Relaxed structures: V6PtSi

Biaxial strain was applied to V6PtSi in the (001) plane. Positive strain is tensile. Indices refer to the conventional cell of the ordered crystal (Pm-3). The atoms and the rest of the lattice relaxed, so that the only stress is the imposed one.

V6PtSi (Pm-3), -0.75% biaxial strain in the (001) plane, relaxed in PBE (VASP):
{"group": "Pmmm", "cell": {"a": 4.724, "b": 4.724, "c": 4.789}, "sites": [["Pt", "1h", 0.5, 0.5, 0.5], ["Si", "1a", 0, 0, 0], ["V", "2k", 0.2458, 0.5, 0], ["V", "2n", 0, 0.2432, 0.5], ["V", "2s", 0.5, 0, 0.2453]]}

V6PtSi (Pm-3), -1.5% biaxial strain in the (001) plane, relaxed in PBE (VASP):
{"group": "Pmmm", "cell": {"a": 4.688, "b": 4.688, "c": 4.816}, "sites": [["Pt", "1h", 0.5, 0.5, 0.5], ["Si", "1a", 0, 0, 0], ["V", "2k", 0.2463, 0.5, 0], ["V", "2n", 0, 0.242, 0.5], ["V", "2s", 0.5, 0, 0.2458]]}

V6PtSi (Pm-3), -2.25% biaxial strain in the (001) plane, relaxed in PBE (VASP):
{"group": "Pmmm", "cell": {"a": 4.653, "b": 4.653, "c": 4.842}, "sites": [["Pt", "1h", 0.5, 0.5, 0.5], ["Si", "1a", 0, 0, 0], ["V", "2k", 0.247, 0.5, 0], ["V", "2n", 0, 0.2411, 0.5], ["V", "2s", 0.5, 0, 0.2462]]}

V6PtSi (Pm-3), -2.25% biaxial strain in the (001) plane, other dimensions held, relaxed in PBE (VASP):
{"group": "Pmmm", "cell": {"a": 4.653, "b": 4.653, "c": 4.76}, "sites": [["Pt", "1h", 0.5, 0.5, 0.5], ["Si", "1a", 0, 0, 0], ["V", "2k", 0.2458, 0.5, 0], ["V", "2n", 0, 0.2423, 0.5], ["V", "2s", 0.5, 0, 0.2453]]}
